Relaxed structures: Mg2ScPd3

A uniaxial stress strained Mg2ScPd3 along [110]. Positive strain is tensile. The atoms and the rest of the lattice relaxed, so that the only stress is the imposed one.

Mg2ScPd3 (P4/mmm), relaxed in AM05 (VASP):
{"group": "P4/mmm", "cell": {"a": 3.238, "c": 9.318}, "sites": [["Mg", "2g", 0, 0, 0.3384], ["Pd", "1d", 0.5, 0.5, 0.5], ["Pd", "2h", 0.5, 0.5, 0.1688], ["Sc", "1a", 0, 0, 0]]}

Mg2ScPd3 (P4/mmm), relaxed in HSE06 (our DFT code):
{"group": "P4/mmm", "cell": {"a": 3.306, "c": 9.12}, "sites": [["Mg", "2g", 0, 0, 0.3392], ["Pd", "1d", 0.5, 0.5, 0.5], ["Pd", "2h", 0.5, 0.5, 0.1698], ["Sc", "1a", 0, 0, 0]]}

Mg2ScPd3 (P4/mmm), relaxed in rev-vdW-DF2 (CP2K):
{"group": "P4/mmm", "cell": {"a": 3.272, "c": 9.426}, "sites": [["Mg", "2g", 0, 0, 0.3372], ["Pd", "1d", 0.5, 0.5, 0.5], ["Pd", "2h", 0.5, 0.5, 0.1659], ["Sc", "1a", 0, 0, 0]]}

Mg2ScPd3 (P4/mmm), -1.5% uniaxial strain along [110], relaxed in r2SCAN (our DFT code):
{"group": "Cmmm", "cell": {"a": 4.529, "b": 4.608, "c": 9.431}, "sites": [["Mg", "4k", 0, 0, 0.339], ["Pd", "2c", 0, 0.5, 0.5], ["Pd", "4l", 0, 0.5, 0.1701], ["Sc", "2a", 0, 0, 0]]}

Mg2ScPd3 (P4/mmm), -1.5% uniaxial strain along [110], relaxed in PBEsol (our DFT code):
{"group": "Cmmm", "cell": {"a": 4.508, "b": 4.58, "c": 9.374}, "sites": [["Mg", "4k", 0, 0, 0.3384], ["Pd", "2c", 0, 0.5, 0.5], ["Pd", "4l", 0, 0.5, 0.1689], ["Sc", "2a", 0, 0, 0]]}

Mg2ScPd3 (P4/mmm), -1.5% uniaxial strain along [110], relaxed in HSE06 (our DFT code):
{"group": "Cmmm", "cell": {"a": 4.605, "b": 4.693, "c": 9.156}, "sites": [["Mg", "4k", 0, 0, 0.3391], ["Pd", "2c", 0, 0.5, 0.5], ["Pd", "4l", 0, 0.5, 0.17], ["Sc", "2a", 0, 0, 0]]}

Mg2ScPd3 (P4/mmm), -1.5% uniaxial strain along [110], relaxed in rev-vdW-DF2 (CP2K):
{"group": "Cmmm", "cell": {"a": 4.558, "b": 4.633, "c": 9.502}, "sites": [["Mg", "4k", 0, 0, 0.3362], ["Pd", "2c", 0, 0.5, 0.5], ["Pd", "4l", 0, 0.5, 0.1657], ["Sc", "2a", 0, 0, 0]]}

Mg2ScPd3 (P4/mmm), +1.5% uniaxial strain along [110], relaxed in r2SCAN (our DFT code):
{"group": "Cmmm", "cell": {"a": 4.599, "b": 4.667, "c": 9.284}, "sites": [["Mg", "4k", 0, 0, 0.339], ["Pd", "2c", 0, 0.5, 0.5], ["Pd", "4l", 0, 0.5, 0.1698], ["Sc", "2a", 0, 0, 0]]}

Mg2ScPd3 (P4/mmm), +1.5% uniaxial strain along [110], relaxed in PBEsol (our DFT code):
{"group": "Cmmm", "cell": {"a": 4.61, "b": 4.646, "c": 9.113}, "sites": [["Mg", "4k", 0, 0, 0.3383], ["Pd", "2c", 0, 0.5, 0.5], ["Pd", "4l", 0, 0.5, 0.1686], ["Sc", "2a", 0, 0, 0]]}

Mg2ScPd3 (P4/mmm), +1.5% uniaxial strain along [110], relaxed in AM05 (VASP):
{"group": "Cmmm", "cell": {"a": 4.611, "b": 4.649, "c": 9.134}, "sites": [["Mg", "4k", 0, 0, 0.3382], ["Pd", "2c", 0, 0.5, 0.5], ["Pd", "4l", 0, 0.5, 0.1687], ["Sc", "2a", 0, 0, 0]]}

Mg2ScPd3 (P4/mmm), +1.5% uniaxial strain along [110], relaxed in r2SCAN+SOC (our DFT code):
{"group": "Cmmm", "cell": {"a": 4.63, "b": 4.689, "c": 9.161}, "sites": [["Mg", "4k", 0, 0, 0.3389], ["Pd", "2c", 0, 0.5, 0.5], ["Pd", "4l", 0, 0.5, 0.1696], ["Sc", "2a", 0, 0, 0]]}

Mg2ScPd3 (P4/mmm), +1.5% uniaxial strain along [110], relaxed in HSE06 (our DFT code):
{"group": "Cmmm", "cell": {"a": 4.66, "b": 4.746, "c": 9.094}, "sites": [["Mg", "4k", 0, 0, 0.3392], ["Pd", "2c", 0, 0.5, 0.5], ["Pd", "4l", 0, 0.5, 0.1696], ["Sc", "2a", 0, 0, 0]]}

Mg2ScPd3 (P4/mmm), +1.5% uniaxial strain along [110], relaxed in rev-vdW-DF2 (CP2K):
{"group": "Cmmm", "cell": {"a": 4.63, "b": 4.697, "c": 9.331}, "sites": [["Mg", "4k", 0, 0, 0.3372], ["Pd", "2c", 0, 0.5, 0.5], ["Pd", "4l", 0, 0.5, 0.1659], ["Sc", "2a", 0, 0, 0]]}

Mg2ScPd3 (P4/mmm), +3% uniaxial strain along [110], relaxed in r2SCAN (our DFT code):
{"group": "Cmmm", "cell": {"a": 4.627, "b": 4.736, "c": 9.119}, "sites": [["Mg", "4k", 0, 0, 0.3388], ["Pd", "2c", 0, 0.5, 0.5], ["Pd", "4l", 0, 0.5, 0.1694], ["Sc", "2a", 0, 0, 0]]}

Mg2ScPd3 (P4/mmm), +3% uniaxial strain along [110], relaxed in PBEsol (our DFT code):
{"group": "Cmmm", "cell": {"a": 4.619, "b": 4.714, "c": 9.01}, "sites": [["Mg", "4k", 0, 0, 0.3382], ["Pd", "2c", 0, 0.5, 0.5], ["Pd", "4l", 0, 0.5, 0.1683], ["Sc", "2a", 0, 0, 0]]}

Mg2ScPd3 (P4/mmm), +3% uniaxial strain along [110], relaxed in AM05 (VASP):
{"group": "Cmmm", "cell": {"a": 4.623, "b": 4.717, "c": 9.023}, "sites": [["Mg", "4k", 0, 0, 0.3381], ["Pd", "2c", 0, 0.5, 0.5], ["Pd", "4l", 0, 0.5, 0.1683], ["Sc", "2a", 0, 0, 0]]}

Mg2ScPd3 (P4/mmm), +3% uniaxial strain along [110], relaxed in r2SCAN+SOC (our DFT code):
{"group": "Cmmm", "cell": {"a": 4.628, "b": 4.758, "c": 9.094}, "sites": [["Mg", "4k", 0, 0, 0.3388], ["Pd", "2c", 0, 0.5, 0.5], ["Pd", "4l", 0, 0.5, 0.1693], ["Sc", "2a", 0, 0, 0]]}

Mg2ScPd3 (P4/mmm), +3% uniaxial strain along [110], relaxed in HSE06 (our DFT code):
{"group": "Cmmm", "cell": {"a": 4.641, "b": 4.816, "c": 9.078}, "sites": [["Mg", "4k", 0, 0, 0.339], ["Pd", "2c", 0, 0.5, 0.5], ["Pd", "4l", 0, 0.5, 0.1694], ["Sc", "2a", 0, 0, 0]]}

Mg2ScPd3 (P4/mmm), +3% uniaxial strain along [110], relaxed in rev-vdW-DF2 (CP2K):
{"group": "Cmmm", "cell": {"a": 4.646, "b": 4.766, "c": 9.206}, "sites": [["Mg", "4k", 0, 0, 0.3378], ["Pd", "2c", 0, 0.5, 0.5], ["Pd", "4l", 0, 0.5, 0.1661], ["Sc", "2a", 0, 0, 0]]}

Mg2ScPd3 (P4/mmm), +3% uniaxial strain along [110], other dimensions held, relaxed in r2SCAN (our DFT code):
{"group": "Cmmm", "cell": {"a": 4.598, "b": 4.736, "c": 9.373}, "sites": [["Mg", "4k", 0, 0, 0.3389], ["Pd", "2c", 0, 0.5, 0.5], ["Pd", "4l", 0, 0.5, 0.1688], ["Sc", "2a", 0, 0, 0]]}

Mg2ScPd3 (P4/mmm), +3% uniaxial strain along [110], other dimensions held, relaxed in PBEsol (our DFT code):
{"group": "Cmmm", "cell": {"a": 4.577, "b": 4.714, "c": 9.299}, "sites": [["Mg", "4k", 0, 0, 0.3383], ["Pd", "2c", 0, 0.5, 0.5], ["Pd", "4l", 0, 0.5, 0.1676], ["Sc", "2a", 0, 0, 0]]}

Mg2ScPd3 (P4/mmm), +3% uniaxial strain along [110], other dimensions held, relaxed in AM05 (VASP):
{"group": "Cmmm", "cell": {"a": 4.58, "b": 4.717, "c": 9.316}, "sites": [["Mg", "4k", 0, 0, 0.3382], ["Pd", "2c", 0, 0.5, 0.5], ["Pd", "4l", 0, 0.5, 0.1677], ["Sc", "2a", 0, 0, 0]]}

Mg2ScPd3 (P4/mmm), +3% uniaxial strain along [110], other dimensions held, relaxed in r2SCAN+SOC (our DFT code):
{"group": "Cmmm", "cell": {"a": 4.619, "b": 4.758, "c": 9.278}, "sites": [["Mg", "4k", 0, 0, 0.3389], ["Pd", "2c", 0, 0.5, 0.5], ["Pd", "4l", 0, 0.5, 0.1688], ["Sc", "2a", 0, 0, 0]]}

Mg2ScPd3 (P4/mmm), +3% uniaxial strain along [110], other dimensions held, relaxed in HSE06 (our DFT code):
{"group": "Cmmm", "cell": {"a": 4.676, "b": 4.816, "c": 9.121}, "sites": [["Mg", "4k", 0, 0, 0.339], ["Pd", "2c", 0, 0.5, 0.5], ["Pd", "4l", 0, 0.5, 0.169], ["Sc", "2a", 0, 0, 0]]}

Mg2ScPd3 (P4/mmm), +3% uniaxial strain along [110], other dimensions held, relaxed in rev-vdW-DF2 (CP2K):
{"group": "Cmmm", "cell": {"a": 4.627, "b": 4.766, "c": 9.426}, "sites": [["Mg", "4k", 0, 0, 0.3372], ["Pd", "2c", 0, 0.5, 0.5], ["Pd", "4l", 0, 0.5, 0.1649], ["Sc", "2a", 0, 0, 0]]}
